Computed properties of Mg2SnSiN4 (P2221)

The starting structure is that of MgSiN2 (I-42d), with 1/2 of the Si replaced by Sn in one ordered arrangement.

How was it computed?
The geometry is from HSE06 (our DFT code, 420 eV cutoff) under symmetry constraints. Values from r2SCAN (our DFT code), the machine-learned potential PET-MAD-S 1.6+D3(BJ) and PBEsol (our DFT code) follow a separate relaxation.

Computing times, on virtual CPUs of a shared Intel Xeon server
Method | k-points | One run
HSE06 (our DFT code) | 6×3×6 | 2.5 min on 4 CPUs
HSE06 (VASP) | 3×2×3 | not given
PBEsol (our DFT code) | 6×3×6 | 1.8 min on 1 CPU
r2SCAN (our DFT code) | 6×3×6 | 2.7 min on 1 CPU
LAK (VASP) | 6×3×6 | not given
HLE17 (VASP) | 6×3×6 | not given
DD-RSH-CAM (our DFT code) | 3×2×3 | 2.2 min on 1 CPU
PET-MAD-S 1.6+D3(BJ) | n/a | under 1 s on 1 CPU
One run is the wall time to compute the 16-atom cell from scratch, at fixed geometry with those k-points, plus any analysis of its bands, orbitals and charges, which differs between methods. One run of DD-RSH-CAM (our DFT code) leaves out the run for its permittivity. Semilocal runs correct the energies, forces and stresses of HSE06 (VASP) for a coarse k-mesh, and a single run's time leaves them out.

Where are the atoms?
data_Mg2SnSiN4
_symmetry_space_group_name_H-M 'P2221'
_symmetry_Int_Tables_number 17
_cell_length_a 4.717
_cell_length_b 8.81
_cell_length_c 4.67
_cell_angle_alpha 90
_cell_angle_beta 90
_cell_angle_gamma 90
loop_
_atom_site_label
_atom_site_fract_x
_atom_site_fract_y
_atom_site_fract_z
N1 0.229 0.2795 0.536
N2 0.2563 0 0
N3 0.1918 0.5 0
Mg1 0 0.1426 0.25
Mg2 0.5 0.3932 0.25
Si1 0 0.6103 0.25
Sn1 0.5 0.139 0.75

Mg has 4 N at 2.09 to 2.10 Å; Si has 4 N at 1.76 to 1.77 Å; Sn has 4 N at 2.04 to 2.05 Å.

What does the calculation predict?
Property | Method and value
Formation energy (eV/atom) | HSE06 gives −0.745, r2SCAN gives −0.872, PET-MAD-S 1.6+D3(BJ) gives −0.961, PBEsol gives −0.803
Mean static permittivity | PBEsol gives 9.7
Bulk modulus (GPa) | PET-MAD-S 1.6+D3(BJ) gives 154, PBEsol gives 151
Long-wavelength refractive index | PBEsol gives 2.31
Shear modulus (GPa) | PET-MAD-S 1.6+D3(BJ) gives 85, PBEsol gives 74

What is known of its stability?
At 0 K, PBEsol finds no imaginary vibration at the zone centre.